Relaxed structures: MoReTe4

Hydrostatic pressure was applied to MoReTe4. The atoms and the lattice relaxed at each pressure.

MoReTe4 (P-6m2), at 0.5 GPa, spin-polarized, relaxed in rVV10:
{"group": "P-6m2", "cell": {"a": 3.65, "c": 13.765}, "sites": [["Mo", "1b", 0, 0, 0.5], ["Re", "1c", "1/3", "2/3", 0], ["Te", "2g", 0, 0, 0.1256], ["Te", "2h", "1/3", "2/3", 0.369]]}
